Relaxed structures: ZnAlNO

In ZnAlNO, a fraction x of the Al atoms was replaced by In. Every composition used one cell of 16 atoms with 4 of these sites, and the atoms and the lattice relaxed.

ZnAlNO (Pca21), relaxed in r2SCAN (VASP):
{"group": "Pca2_1", "cell": {"a": 5.48, "b": 6.316, "c": 5.1}, "sites": [["Al", "4a", 0.0864, 0.617, 0.0007], ["N", "4a", 0.0968, 0.6094, 0.3674], ["O", "4a", 0.0661, 0.1391, 0.4028], ["Zn", "4a", 0.0756, 0.1401, 0.0011]]}

ZnAlNO (Pca21), relaxed in PBEsol (VASP):
{"group": "Pca2_1", "cell": {"a": 5.484, "b": 6.312, "c": 5.108}, "sites": [["Al", "4a", 0.086, 0.6178, 0.001], ["N", "4a", 0.0964, 0.6103, 0.3681], ["O", "4a", 0.0674, 0.1377, 0.4018], ["Zn", "4a", 0.0757, 0.1406, 0.0011]]}

ZnAlNO (Pca21), relaxed in LDA (GPAW):
{"group": "Pca2_1", "cell": {"a": 5.423, "b": 6.231, "c": 5.056}, "sites": [["Al", "4a", 0.0857, 0.6189, 0.0009], ["N", "4a", 0.0947, 0.613, 0.3693], ["O", "4a", 0.07, 0.1354, 0.3994], ["Zn", "4a", 0.0767, 0.1388, 0.0023]]}

ZnAlNO (Pca21), relaxed in PBEsol+D3 (SIESTA):
{"group": "Pca2_1", "cell": {"a": 5.471, "b": 6.274, "c": 5.089}, "sites": [["Al", "4a", 0.0865, 0.6173, 0.0002], ["N", "4a", 0.0967, 0.6105, 0.3671], ["O", "4a", 0.0685, 0.136, 0.4014], ["Zn", "4a", 0.0775, 0.1409, 0.0033]]}

Zn4Al3InN4O4 (P1), relaxed in PBEsol (VASP):
16
Lattice="5.5866 -0.0056 0.0004 -0.0064 6.4136 -0.0074 0.0004 -0.006 5.2141" pbc="T T T"
Zn 0.434 0.885 0.022
Al 3.278 2.4 0.002
In 0.491 3.931 0.007
Zn 3.206 5.571 0.002
N 3.33 2.487 1.89
O 0.388 0.891 2.059
N 0.538 3.914 2.139
O 3.149 5.537 2.059
Zn 2.364 0.907 2.61
Al 5.081 2.397 2.618
Al 2.367 3.963 2.617
Zn 5.132 5.549 2.616
N 4.965 2.303 4.47
N 2.462 3.915 4.486
O 5.094 5.677 4.625
O 2.365 0.893 4.681

Zn2AlInN2O2 (Pc), relaxed in PBEsol (VASP):
{"group": "Pc", "cell": {"a": 5.346, "b": 6.516, "c": 5.672, "beta": 90.19}, "sites": [["Al", "2a", 0.4959, 0.3754, 0.92], ["In", "2a", 0.9955, 0.3758, 0.5887], ["N", "2a", 0.1497, 0.3634, 0.9268], ["N", "2a", 0.5961, 0.3868, 0.5965], ["O", "2a", 0.118, 0.1118, 0.4058], ["O", "2a", 0.6112, 0.1386, 0.0667], ["Zn", "2a", 0.4954, 0.134, 0.4184], ["Zn", "2a", 0.9942, 0.1307, 0.0771]]}

Zn2AlInN2O2 (Pc), relaxed in LDA (GPAW):
{"group": "Pc", "cell": {"a": 5.277, "b": 6.431, "c": 5.594, "beta": 90.2}, "sites": [["Al", "2a", 0.4959, 0.3747, 0.9201], ["In", "2a", 0.9958, 0.3744, 0.5876], ["N", "2a", 0.1476, 0.3621, 0.928], ["N", "2a", 0.5961, 0.3843, 0.5945], ["O", "2a", 0.1195, 0.1101, 0.4049], ["O", "2a", 0.6126, 0.1361, 0.0691], ["Zn", "2a", 0.495, 0.1321, 0.4177], ["Zn", "2a", 0.9935, 0.1294, 0.0781]]}

Zn2AlInN2O2 (Pc), relaxed in PBEsol+D3 (SIESTA):
{"group": "Pc", "cell": {"a": 5.332, "b": 6.488, "c": 5.661, "beta": 90.14}, "sites": [["Al", "2a", 0.497, 0.3759, 0.9188], ["In", "2a", 0.9958, 0.3763, 0.591], ["N", "2a", 0.1504, 0.3615, 0.9293], ["N", "2a", 0.596, 0.3859, 0.5952], ["O", "2a", 0.1188, 0.1107, 0.4055], ["O", "2a", 0.612, 0.1365, 0.0669], ["Zn", "2a", 0.494, 0.1331, 0.4137], ["Zn", "2a", 0.9921, 0.129, 0.0796]]}

Zn4AlIn3N4O4 (P1), relaxed in PBEsol (VASP):
16
Lattice="5.781 -0.0132 -0.0094 -0.0152 6.6567 -0.0056 -0.0088 -0.0046 5.3977" pbc="T T T"
Zn 0.478 0.881 0.022
Al 3.349 2.445 0.01
In 0.465 4.138 0.004
Zn 3.359 5.827 0.002
N 3.295 2.396 1.873
O 0.547 0.737 2.044
O 3.401 5.922 2.039
N 0.417 4.224 2.125
Zn 2.425 0.864 2.71
In 5.233 2.42 2.703
In 2.438 4.143 2.707
Zn 5.287 5.815 2.71
O 5.263 5.906 4.734
O 2.443 0.932 4.783
N 5.132 2.38 4.828
N 2.533 4.085 4.845

ZnInNO (Pca21), relaxed in r2SCAN (VASP):
{"group": "Pca2_1", "cell": {"a": 5.883, "b": 6.83, "c": 5.473}, "sites": [["In", "4a", 0.0798, 0.632, 0.0011], ["N", "4a", 0.0727, 0.6386, 0.3911], ["O", "4a", 0.0932, 0.11, 0.3768], ["Zn", "4a", 0.0827, 0.1221, 0.003]]}

ZnInNO (Pca21), relaxed in PBEsol (VASP):
{"group": "Pca2_1", "cell": {"a": 5.87, "b": 6.804, "c": 5.47}, "sites": [["In", "4a", 0.0804, 0.6319, 0.0015], ["N", "4a", 0.0724, 0.6387, 0.3907], ["O", "4a", 0.0926, 0.1095, 0.3764], ["Zn", "4a", 0.084, 0.1231, 0.0034]]}
